Pb6Sn4Se4Te3S3 (Pm)

Pb6Sn4Se4Te3S3 was built from Pb3Sn2Se2Te3 (R3m; itself made from PbTe by substitution) by replacing 50% of the Te by S in an ordered pattern.

PBEsol: plane-wave DFT (VASP), gave the structure
PET-OMAD-S: machine-learned potential, relaxed for itself
r2SCAN: meta-GGA DFT (VASP), at the PBEsol geometry

Computing times, on virtual CPUs of a shared Intel Xeon server
Method | k-points | One run
PBEsol (VASP) | 5×3×1 | 10 min on 1 CPU
r2SCAN (VASP) | 5×3×1 | 6.5 min on 2 CPUs
r2SCAN-L (VASP) | 5×3×1 | 6.1 min on 2 CPUs
CAM-B3LYP (VASP) | 3×2×1 | 3.9 min on 16 CPUs
HSE06 (VASP) | 3×2×1 | 3.1 min on 16 CPUs
PET-OMAD-S | n/a | under 1 s on 1 CPU
One run is the wall time to compute the 20-atom cell from scratch, at fixed geometry with those k-points, plus any analysis of its bands, orbitals and charges, which differs between methods.

Spin-orbit coupling is left out of the properties listed below, though the crystal holds Pb and Te. The formation energy's elemental references include the S8 molecule.

The crystal is monoclinic (Pm). Its primitive cell in fractional coordinates:
a, b, c = 4.313, 7.459, 17.825 Å; α, β, γ = 98.43°, 90°, 90°
Se 0.5 0.902 0.1969
Se 0 0.421 0.2141
Se 0.5 0.1094 0.8089
Se 0 0.5978 0.7892
Sn 0 0.0672 0.299
Sn 0.5 0.6175 0.3018
Sn 0.5 0.986 0.4899
Sn 0 0.47 0.505
Te 0 0.0079 0.002
Te 0.5 0.3013 0.3939
Te 0.5 0.705 0.5998
S 0.5 0.5075 0.0019
S 0 0.8216 0.3997
S 0 0.2017 0.5886
Pb 0 0.6824 0.1007
Pb 0.5 0.219 0.1096
Pb 0 0.9134 0.7072
Pb 0.5 0.3706 0.6919
Pb 0 0.3205 0.904
Pb 0.5 0.7782 0.8958

Band gap (eV): PBEsol gives 0.00, r2SCAN gives 0.13
Formation energy (eV/atom): PBEsol gives −0.428, PET-OMAD-S gives −0.431
Volume per atom (Å³): PBEsol gives 28.36, PET-OMAD-S gives 28.36

It has no band gap in PBEsol.

At 0 K, PET-OMAD-S finds it unstable, with imaginary vibration at the zone centre (down to 35i cm⁻¹). Its PBEsol energy of mixing from Pb3Sn2Se2Te3 and Pb3Sn2Se2S3 in the R3m structure is +23 meV/atom.